Crystal record: Sr2Zn3Cd5 (P-4m2)

Sr2Zn3Cd5 was built from Sr2Zn3Al5 (P-4m2) by replacing Al by Cd.

Structure relaxed by r2SCAN in the program VASP. Also run on that structure: the hybrid HSE06 (VASP). Relaxed separately: PBEsol (VASP) and the machine-learned potential PET-MAD-S 1.6.

Computing times, on virtual CPUs of a shared Intel Xeon server
Method | k-points | One run
r2SCAN (VASP) | 8×8×3 | not given
r2SCAN (GPAW) | 8×8×3 | 7.5 min on 8 CPUs
PBEsol (VASP) | 8×8×3 | not given
LAK (VASP) | 8×8×3 | not given
HSE06 (VASP) | 8×8×4 | not given
PET-MAD-S 1.6 | n/a | under 1 s on 1 CPU
One run is the wall time to compute the 10-atom cell from scratch, at fixed geometry with those k-points, plus any analysis of its bands, orbitals and charges, which differs between methods. HSE06 (VASP) takes its exact exchange from every second k-point along each axis.

HSE06 tends to make a metal's bands too wide and its moments too large, so a GGA is often nearer to measurement. The density of states is a broadened average over interpolated bands, and can be 20% or more from the value at the Fermi level itself.

data_Sr2Zn3Cd5
_symmetry_space_group_name_H-M 'P-4m2'
_symmetry_Int_Tables_number 115
_cell_length_a 4.572
_cell_length_b 4.572
_cell_length_c 11.576
_cell_angle_alpha 90
_cell_angle_beta 90
_cell_angle_gamma 90
loop_
_atom_site_label
_atom_site_fract_x
_atom_site_fract_y
_atom_site_fract_z
Cd1 0.5 0.5 0
Cd2 0.5 0.5 0.5
Cd3 0 0 0.5
Cd4 0.5 0 0.3448
Zn1 0 0 0
Zn2 0.5 0 0.1161
Sr1 0 0.5 0.2317

Property | Method and value
Formation energy (eV/atom) | r2SCAN gives −0.252, PBEsol gives −0.217, PET-MAD-S 1.6 gives −0.270
Volume per atom (Å³) | r2SCAN gives 24.20, PBEsol gives 23.46, PET-MAD-S 1.6 gives 24.07
Bulk modulus (GPa) | PET-MAD-S 1.6 gives 46
Density of states at E_F (states/eV per atom) | r2SCAN gives 0.51, HSE06 gives 0.44, PBEsol gives 0.54

It has no band gap in r2SCAN, and the states at the Fermi level are mainly Cd p and Zn p. It has none in HSE06 either. BEEF-vdW in the program VASP disagrees on the volume per atom, giving 26.17 Å³.

At 0 K, PET-MAD-S 1.6 finds no imaginary vibration in a supercell of 40 atoms.